Relaxed structures: Au2AgIn

In Au2AgIn, every Ag atom was replaced by Co, Cu or Pd. Each began in the structure of Au2AgIn, and the atoms and the lattice relaxed within its symmetry.

Au2CoIn (P3m1), held on the lattice of Au2AgIn, spin-polarized, relaxed in PBEsol (VASP):
{"group": "P3m1", "cell": {"a": 3.007, "c": 9.273}, "sites": [["Au", "1a", 0, 0, 0.5031], ["Au", "1c", "2/3", "1/3", 0.774], ["Co", "1a", 0, 0, 0.995], ["In", "1b", "1/3", "2/3", 0.228]]}
